Relaxed structures: CaNb2O6

In CaNb2O6, every O atom was replaced by S or Se. Each began in the structure of CaNb2O6, and the atoms and the lattice relaxed within its symmetry.

CaNb2O6 (C2/m), relaxed in MS-B86bl (VASP):
{"group": "C2/m", "cell": {"a": 10.093, "b": 3.83, "c": 7.373, "beta": 115.67}, "sites": [["Ca", "2a", 0, 0, 0], ["Nb", "4i", 0.18, 0, 0.6296], ["O", "4i", 0.0215, 0, 0.6891], ["O", "4i", 0.164, 0.5, 0.1261], ["O", "4i", 0.1997, 0.5, 0.5667]]}

CaNb2O6 (C2/m), relaxed in LDA (SIESTA):
{"group": "C2/m", "cell": {"a": 9.879, "b": 3.785, "c": 7.112, "beta": 116.36}, "sites": [["Ca", "2a", 0, 0, 0], ["Nb", "4i", 0.1791, 0, 0.6292], ["O", "4i", 0.0144, 0, 0.6875], ["O", "4i", 0.1603, 0.5, 0.1133], ["O", "4i", 0.2018, 0.5, 0.5682]]}

CaNb2S6 (C2/m), relaxed in PBEsol (VASP):
{"group": "C2/m", "cell": {"a": 11.857, "b": 4.57, "c": 8.747, "beta": 116.03}, "sites": [["Ca", "2a", 0, 0, 0], ["Nb", "4i", 0.1794, 0, 0.6319], ["S", "4i", 0.0096, 0, 0.6887], ["S", "4i", 0.1624, 0.5, 0.1019], ["S", "4i", 0.1934, 0.5, 0.5479]]}

CaNb2S6 (C2/m), relaxed in MS-B86bl (VASP):
{"group": "C2/m", "cell": {"a": 12.092, "b": 4.639, "c": 8.982, "beta": 115.37}, "sites": [["Ca", "2a", 0, 0, 0], ["Nb", "4i", 0.1798, 0, 0.63], ["S", "4i", 0.0142, 0, 0.6884], ["S", "4i", 0.1642, 0.5, 0.1144], ["S", "4i", 0.1948, 0.5, 0.5492]]}

CaNb2Se6 (C2/m), unstable to distortion according to a learned potential, relaxed in PBEsol (VASP):
{"group": "C2/m", "cell": {"a": 12.447, "b": 4.793, "c": 9.11, "beta": 116.58}, "sites": [["Ca", "2a", 0, 0, 0], ["Nb", "4i", 0.1816, 0, 0.6347], ["Se", "4i", 0.0089, 0, 0.6884], ["Se", "4i", 0.1614, 0.5, 0.0906], ["Se", "4i", 0.1908, 0.5, 0.5428]]}

CaNb2Se6 (C2/m), unstable to distortion according to a learned potential, relaxed in MS-B86bl (VASP):
{"group": "C2/m", "cell": {"a": 12.674, "b": 4.852, "c": 9.384, "beta": 115.59}, "sites": [["Ca", "2a", 0, 0, 0], ["Nb", "4i", 0.1796, 0, 0.6301], ["Se", "4i", 0.0112, 0, 0.6868], ["Se", "4i", 0.1639, 0.5, 0.1088], ["Se", "4i", 0.1924, 0.5, 0.5434]]}

CaNb2Se6 (C2/m), unstable to distortion according to a learned potential, relaxed in LDA (SIESTA):
{"group": "C2/m", "cell": {"a": 12.343, "b": 4.802, "c": 8.966, "beta": 117.21}, "sites": [["Ca", "2a", 0, 0, 0], ["Nb", "4i", 0.1849, 0, 0.6381], ["Se", "4i", 0.0106, 0, 0.6913], ["Se", "4i", 0.1589, 0.5, 0.0785], ["Se", "4i", 0.189, 0.5, 0.5451]]}
